Relaxed structures: Hg4TeS3

One point defect at a time was put into Hg4TeS3: S vacancy; Te vacancy; Hg vacancy. The perfect cell has 32 atoms. Its lattice was held, and the atoms relaxed.

A neutral S vacancy in Hg4TeS3 (P-43m), 32-atom cell, relaxed in PBEsol:
31
Lattice="6.0378 -6.0378 6.0378 -6.0378 -6.0378 -6.0378 6.0378 -6.0378 -6.0378" pbc="T T T"
Hg 2.91 -12.118 -8.782
S 1.38 -10.558 -7.525
Hg 2.945 -8.495 -6.606
Hg -0.029 -12.039 -6.052
Hg -2.955 -9.041 -6.059
Hg 6.009 -12.085 -6.006
Te 4.291 -10.292 -4.809
S 1.623 -13.527 -4.621
S 7.416 -13.559 -4.523
S 1.379 -7.577 -4.544
S -4.415 -7.609 -4.446
Hg 5.979 -15.126 -3.052
Hg -0.028 -9.05 -3.06
Hg 3.082 -12.094 -3.007
Hg 6.008 -9.097 -3.014
Hg 2.91 -6.321 -2.986
Hg 8.982 -12.639 -2.462
S 1.624 -10.479 -1.574
S 4.524 -13.587 -1.514
S 7.417 -10.578 -1.541
S -1.487 -7.549 -1.514
S 4.551 -7.549 -1.514
S 1.624 -4.618 -1.455
Hg 8.948 -9.018 -0.285
Hg 5.979 -12.048 0.024
Hg 2.91 -8.776 -0.043
Hg 0.693 -11.802 0.27
Te 10.473 -10.711 1.362
Te 4.435 -10.425 1.648
Te 4.291 -4.806 1.781
Hg 6.731 -9.334 2.739

A neutral Te vacancy in Hg4TeS3 (P-43m), 32-atom cell, relaxed in PBEsol:
31
Lattice="6.0378 -6.0378 6.0378 -6.0378 -6.0378 -6.0378 6.0378 -6.0378 -6.0378" pbc="T T T"
Te -1.442 -10.596 -10.519
Hg 2.702 -12.374 -8.74
S 1.513 -10.506 -7.549
Hg 3.001 -15.029 -6.077
Hg 0.047 -12.075 -6.077
Hg 2.902 -8.788 -6.069
Te 4.48 -10.597 -4.592
S -4.526 -7.527 -4.57
S 1.377 -7.363 -4.552
Te -1.558 -10.481 -4.481
Hg 6.081 -8.995 -3.001
Hg 6.069 -14.828 -2.897
Hg 2.863 -12.213 -2.95
Hg 8.906 -12.125 -2.862
Hg 0.248 -9.007 -2.897
Hg 2.951 -6.17 -2.862
S 1.369 -4.484 -1.682
S -1.468 -7.526 -1.511
S 4.553 -13.4 -1.371
S 1.676 -10.523 -1.371
S 7.483 -10.523 -1.443
S 4.553 -7.593 -1.443
Hg 2.892 -2.974 -0.251
Hg 0.251 -6.137 -0.031
Hg 5.729 -11.53 0.306
Hg 3.546 -9.347 0.306
S 1.675 -7.661 1.486
S 7.479 -7.597 1.491
Hg 5.706 -9.371 2.45
S 4.554 -7.669 4.355
Hg 6.064 -6.147 5.787

A neutral Hg vacancy in Hg4TeS3 (P-43m), 32-atom cell, relaxed in PBEsol:
{"group": "R3m", "cell": {"a": 17.078, "c": 10.458}, "sites": [["Hg", "9b", 0.0792, 0.1584, 0.1876], ["Hg", "9b", 0.1575, 0.0788, 0.8341], ["Hg", "9b", 0.1682, 0.3365, 0.8193], ["Hg", "18c", 0.0144, 0.2571, 0.5017], ["S", "9b", 0.0817, 0.1633, 0.428], ["S", "9b", 0.1629, 0.0814, 0.0809], ["S", "18c", 0.001, 0.2487, 0.7505], ["Te", "3a", 0, 0, 0.6918], ["Te", "9b", 0.1667, 0.3335, 0.0863]]}
